Relaxed structures: GeSiO4

In strained GeSiO4, one Si atom in 4 was replaced by Al, Ga or Sb. All runs used one cell of 24 atoms, in which the atoms and the lattice normal to the strained plane relaxed.

Al substituting for Si in GeSiO4 (Cmmm), under +1% of biaxial strain in the (001) plane ({001} on the underlying tetragonal axes), 1 in 4, relaxed in PBEsol (VASP):
{"group": "Immm", "cell": {"a": 6.145, "b": 6.202, "c": 11.182}, "sites": [["Al", "2a", 0, 0, 0], ["Ge", "4j", 0, 0.5, 0.1267], ["Ge", "4j", 0, 0.5, 0.3766], ["O", "4e", 0.1978, 0.5, 0.5], ["O", "4f", 0.2013, 0.5, 0], ["O", "8l", 0, 0.1838, 0.3759], ["O", "8l", 0, 0.1915, 0.1328], ["O", "8m", 0.2034, 0.5, 0.2514], ["Si", "2c", 0, 0, 0.5], ["Si", "4i", 0, 0, 0.2501]]}

Ga substituting for Si in GeSiO4 (Cmmm), under +1% of biaxial strain in the (001) plane ({001} on the underlying tetragonal axes), 1 in 4, relaxed in PBEsol (VASP):
{"group": "Immm", "cell": {"a": 6.145, "b": 6.202, "c": 11.278}, "sites": [["Ga", "2a", 0, 0, 0], ["Ge", "4j", 0, 0.5, 0.1272], ["Ge", "4j", 0, 0.5, 0.3759], ["O", "4e", 0.1931, 0.5, 0.5], ["O", "4f", 0.2002, 0.5, 0], ["O", "8l", 0, 0.1835, 0.3765], ["O", "8l", 0, 0.1947, 0.1377], ["O", "8m", 0.2036, 0.5, 0.2515], ["Si", "2c", 0, 0, 0.5], ["Si", "4i", 0, 0, 0.2522]]}

Sb substituting for Si in GeSiO4 (Cmmm), under +1% of biaxial strain in the (001) plane ({001} on the underlying tetragonal axes), 1 in 4, relaxed in PBEsol (VASP):
{"group": "Immm", "cell": {"a": 6.145, "b": 6.202, "c": 11.571}, "sites": [["Ge", "4j", 0, 0.5, 0.1281], ["Ge", "4j", 0, 0.5, 0.3706], ["O", "4e", 0.1818, 0.5, 0.5], ["O", "4f", 0.1981, 0.5, 0], ["O", "8l", 0, 0.1837, 0.3781], ["O", "8l", 0, 0.1966, 0.1439], ["O", "8m", 0.2045, 0.5, 0.2501], ["Sb", "2a", 0, 0, 0], ["Si", "2c", 0, 0, 0.5], ["Si", "4i", 0, 0, 0.2584]]}
